NaLiAl2Se4 (C2221)

NaLiAl2Se4 was built from NaLiAl2O4 (C2221; itself made from LiAlO2 by substitution) by replacing O by Se.

How was it computed?
PBEsol: plane-wave DFT (our DFT code), gave the structure
HSE06@PBE: hybrid DFT (GPAW), at the PBEsol geometry
MACE-MPA-0: machine-learned potential, relaxed for itself
r2SCAN: meta-GGA DFT (VASP), at the PBEsol geometry

Computing times, on virtual CPUs of a shared Intel Xeon (Granite Rapids) server
Method | k-points | One run
PBEsol (our DFT code) | 4×4×3 | 3.9 min on 1 CPU
r2SCAN (VASP) | 4×4×3 | not given
HSE06@PBE (GPAW) | 2×2×2 | not given
MACE-MPA-0 | n/a | under 1 s on 1 CPU
One run is the wall time to compute the 16-atom cell from scratch, at fixed geometry with those k-points, plus any analysis of its bands, orbitals and charges, which differs between methods.

What does the calculation predict?
Property | Method and value
Band gap (eV) | PBEsol gives 2.52, HSE06@PBE gives 3.54, r2SCAN gives 3.23
Formation energy (eV/atom) | PBEsol gives −0.990, MACE-MPA-0 gives −1.039
Volume per atom (Å³) | PBEsol gives 25.14, MACE-MPA-0 gives 25.99
Bulk modulus (GPa) | PBEsol gives 27, MACE-MPA-0 gives 28
Harmonic-mean electron mass (m_e) | PBEsol gives 0.252
Harmonic-mean hole mass (m_e) | PBEsol gives 0.86

In PBEsol the gap is direct; the valence edge is mainly Se p.

What is known of its stability?
At 0 K, PBEsol finds no imaginary vibration at the zone centre, though MACE-MPA-0 finds a vibration that is very soft or unstable.

Where are the atoms?
{"space_group": "C2221 (No. 20)", "abc_angstrom": [9.136, 9.61, 9.164], "angles": [90, 90, 90], "sites": [["Li", "4a", 0.8142, 0, 0], ["Se", "8c", 0.291, 0.032, 0.2331], ["Se", "8c", 0.0088, 0.8096, 0.029], ["Na", "4b", 0, 0.3032, 0.25], ["Al", "4a", 0.177, 0, 0], ["Al", "4b", 0, 0.6834, 0.25]]}

Na has 4 Se at 2.78 to 2.92 Å; Li has 4 Se at 2.56 to 2.65 Å; Al has 4 Se at 2.36 to 2.41 Å.